Relaxed structures: YAgS2

In YAgS2, one S atom in 16 (site 2 of 2) was replaced by As, Br or I. All runs used one cell of 32 atoms, in which the atoms and the lattice relaxed.

YAgS2 (P212121), relaxed in PBEsol:
{"group": "P2_12_12_1", "cell": {"a": 4.064, "b": 6.399, "c": 13.051}, "sites": [["Ag", "4a", 0.0071, 0.2004, 0.1248], ["S", "4a", 0.2338, 0.098, 0.7268], ["S", "4a", 0.2393, 0.4926, 0.5249], ["Y", "4a", 0.2338, 0.2013, 0.3724]]}

As substituting for S (site 2 of 2) in YAgS2 (P212121), 1 in 16, relaxed in PBEsol:
32
Lattice="-4.0114 6.4183 -0.0252 -4.1006 -6.4745 -0.0001 4.0965 0.0028 13.1288" pbc="T T T"
S -3.04 -3.18 0.33
S -3.008 3.249 0.318
Ag -4.085 -5.186 1.6
Y -5.062 -1.946 1.644
Ag -4.098 1.29 1.604
Y -1.011 -1.922 1.696
S -3.057 -0.621 2.947
S -2.997 5.774 2.959
S -1.109 2.598 3.52
S -5.112 2.582 3.575
Y -3.19 -5.146 4.804
Ag -4.086 -1.925 4.843
Y -3.077 1.31 4.892
Ag -0.068 -1.979 5.042
S -1.03 0.048 6.239
S -5.16 0.146 6.186
As -3.142 -3.146 6.847
S -2.987 3.098 6.92
Ag -1.078 4.855 7.874
Ag -2.016 -1.34 8.242
Y -1.054 -4.491 8.294
Y -1.017 1.768 8.316
S 1.084 0.563 9.511
S -3.09 0.565 9.569
S -0.941 -2.62 10.216
S -0.927 3.791 10.173
Y 1.072 -1.289 11.45
Y -3.006 -1.363 11.475
Ag -2.006 1.887 11.499
Ag 1.976 1.912 11.457
S -0.993 -0.08 12.794
S 3.068 -0.054 12.822

Br substituting for S (site 2 of 2) in YAgS2 (P212121), 1 in 16, relaxed in PBEsol:
32
Lattice="-3.997 6.4683 -0.0004 -4.0173 -6.4811 -0.027 4.0502 0.033 13.2051" pbc="T T T"
S -2.943 -3.243 0.282
S -2.984 3.263 0.33
Y -4.943 -1.961 1.549
Ag -4.078 -5.167 1.581
Ag -4.029 1.297 1.642
Y -0.988 -1.943 1.683
S -2.926 5.879 2.922
S -2.989 -0.602 2.967
S -5.035 2.645 3.627
S -1.039 2.638 3.618
Ag -4.783 -1.572 4.597
Y -3.043 -5.226 4.793
Ag 0.09 -1.91 4.915
Y -3.036 1.283 4.915
S -5.07 0.097 6.347
S -0.977 0.079 6.28
Br -2.973 -3.135 6.853
S -3.064 3.184 6.926
Y -1.082 1.987 8.282
Ag -2.021 5.142 8.293
Y -0.951 -4.622 8.38
Ag -1.102 -1.101 8.509
S -2.947 0.551 9.577
S 0.925 0.633 9.611
S -0.866 3.857 10.181
S -0.894 -2.756 10.308
Y -2.908 -1.328 11.516
Y 1.106 -1.324 11.506
Ag -1.975 1.933 11.494
Ag 1.926 1.849 11.637
S -0.909 -0.035 12.84
S 3.085 -0.067 12.882

Br substituting for S (site 2 of 2) in YAgS2 (P212121), 1 in 16, relaxed in r2SCAN:
32
Lattice="-4.0411 6.6612 -0.0111 -4.0605 -6.6736 -0.0147 4.0915 0.01 13.3093" pbc="T T T"
S -3.028 -3.255 0.315
S -3.057 3.431 0.343
Ag -4.089 -5.326 1.496
Y -5.057 -1.985 1.622
Ag -4.051 1.328 1.568
Y -1.053 -1.97 1.735
S -3.076 -0.613 3.005
S -3.018 6.069 2.955
S -5.044 2.742 3.639
S -1.028 2.72 3.614
Y -3.038 -5.332 4.797
Ag -4.827 -1.763 4.802
Y -3.032 1.339 4.923
Ag 0.112 -1.972 5.047
S -5.109 0.164 6.343
S -0.947 0.155 6.3
Br -2.987 -3.277 6.95
S -3.053 3.192 7.004
Ag -1.968 5.286 8.258
Ag -0.991 -1.207 8.441
Y -1.056 1.977 8.396
Y -0.91 -4.802 8.485
S -2.955 0.544 9.672
S 0.996 0.622 9.698
S -0.968 -2.821 10.347
S -0.95 3.938 10.261
Y -3.009 -1.41 11.576
Y 1.05 -1.396 11.573
Ag -2.036 1.959 11.676
Ag 1.928 1.9 11.803
S -0.978 -0.126 12.93
S 3.064 -0.151 12.963

Br substituting for S (site 2 of 2) in YAgS2 (P212121), 1 in 16, relaxed in HSE06:
32
Lattice="-4.0481 6.6752 0.0008 -4.0696 -6.689 -0.0212 4.0907 0.0296 13.2858" pbc="T T T"
S -3.04 -3.243 0.324
S -3.05 3.449 0.36
Ag -4.108 -5.342 1.487
Ag -4.104 1.345 1.549
Y -5.068 -1.978 1.631
Y -1.048 -1.972 1.718
S -3.057 -0.576 2.981
S -3.031 6.068 2.978
S -5.072 2.748 3.641
S -1.016 2.748 3.632
Y -3.049 -5.36 4.773
Ag -4.603 -1.745 4.79
Y -3.04 1.373 4.91
Ag 0.034 -1.962 5.053
S -5.112 0.18 6.324
S -0.965 0.189 6.295
Br -2.998 -3.318 6.94
S -3.06 3.194 6.999
Ag -1.982 5.305 8.233
Ag -1.146 -1.18 8.438
Y -1.065 1.995 8.405
Y -0.909 -4.808 8.463
S -2.966 0.565 9.671
S 1.005 0.63 9.664
S -0.963 3.957 10.249
S -0.975 -2.82 10.314
Y 1.04 -1.389 11.55
Y -3.022 -1.419 11.562
Ag -2.055 1.985 11.693
Ag 1.916 1.917 11.792
S 3.067 -0.153 12.928
S -0.99 -0.133 12.9

I substituting for S (site 2 of 2) in YAgS2 (P212121), 1 in 16, relaxed in PBEsol:
32
Lattice="-4.0059 6.4802 -0.015 -4.0357 -6.499 -0.015 4.0679 0.0094 13.2276" pbc="T T T"
S -2.96 -3.257 0.29
S -3.004 3.257 0.325
Y -4.97 -1.985 1.547
Ag -4.105 -5.192 1.574
Ag -4.052 1.279 1.638
Y -1.007 -1.962 1.694
S -2.943 5.874 2.892
S -3.02 -0.625 2.975
S -5.024 2.645 3.622
S -1.064 2.626 3.586
Ag -4.828 -1.585 4.594
Y -3.058 -5.238 4.762
Ag 0.133 -1.921 4.941
Y -3.038 1.273 4.922
S -5.122 0.124 6.335
S -0.939 0.108 6.277
I -2.98 -2.919 6.851
S -3.066 3.162 6.947
Y -1.095 1.953 8.313
Ag -2.005 5.134 8.289
Y -0.928 -4.67 8.428
Ag -1.02 -1.128 8.545
S -2.944 0.484 9.592
S 0.942 0.608 9.633
S -0.884 3.83 10.211
S -0.89 -2.805 10.363
Y -2.924 -1.382 11.543
Y 1.101 -1.355 11.529
Ag -1.993 1.891 11.508
Ag 1.944 1.814 11.669
S -0.925 -0.076 12.862
S 3.091 -0.112 12.905

I substituting for S (site 2 of 2) in YAgS2 (P212121), 1 in 16, relaxed in r2SCAN:
32
Lattice="-4.0549 6.6684 -0.0181 -4.0796 -6.6843 -0.0115 4.1137 0.0013 13.3431" pbc="T T T"
S -3.046 -3.268 0.322
S -3.079 3.422 0.342
Ag -4.144 -5.34 1.487
Y -5.087 -2.004 1.612
Ag -4.067 1.306 1.566
Y -1.072 -1.988 1.743
S -3.038 6.064 2.934
S -3.106 -0.637 3.019
S -5.036 2.735 3.635
S -1.052 2.706 3.591
Y -3.053 -5.339 4.762
Ag -4.925 -1.737 4.768
Y -3.036 1.329 4.937
Ag 0.149 -1.976 5.069
S -5.158 0.202 6.345
S -0.913 0.188 6.308
I -2.995 -3.042 6.945
S -3.057 3.175 7.034
Ag -1.938 5.281 8.27
Y -1.072 1.954 8.44
Y -0.89 -4.83 8.535
Ag -0.859 -1.214 8.482
S -2.957 0.494 9.695
S 1.013 0.609 9.73
S -0.967 3.914 10.31
S -0.959 -2.854 10.405
Y -3.022 -1.451 11.611
Y 1.05 -1.413 11.609
Ag -2.063 1.928 11.706
Ag 1.961 1.881 11.848
S 3.079 -0.181 12.996
S -0.989 -0.15 12.961

I substituting for S (site 2 of 2) in YAgS2 (P212121), 1 in 16, relaxed in HSE06:
32
Lattice="-4.0593 6.6797 -0.0087 -4.0871 -6.6976 -0.0174 4.1141 0.0179 13.3251" pbc="T T T"
S -3.055 -3.255 0.329
S -3.075 3.442 0.356
Ag -4.152 -5.359 1.476
Ag -4.116 1.325 1.548
Y -5.097 -2.001 1.618
Y -1.067 -1.989 1.731
S -3.091 -0.602 2.992
S -3.046 6.059 2.96
S -5.059 2.739 3.638
S -1.044 2.725 3.601
Y -3.063 -5.361 4.743
Ag -4.715 -1.729 4.76
Y -3.043 1.353 4.927
Ag 0.094 -1.969 5.075
S -5.164 0.214 6.332
S -0.927 0.22 6.304
I -3 -3.074 6.938
S -3.064 3.172 7.027
Ag -1.966 5.295 8.248
Y -1.078 1.974 8.444
Y -0.888 -4.838 8.518
Ag -0.992 -1.184 8.493
S -2.96 0.511 9.692
S 1.021 0.619 9.704
S -0.976 3.934 10.295
S -0.96 -2.857 10.381
Y -3.031 -1.459 11.597
Y 1.042 -1.407 11.589
Ag -2.075 1.953 11.718
Ag 1.947 1.893 11.844
S -0.998 -0.159 12.934
S 3.083 -0.187 12.968
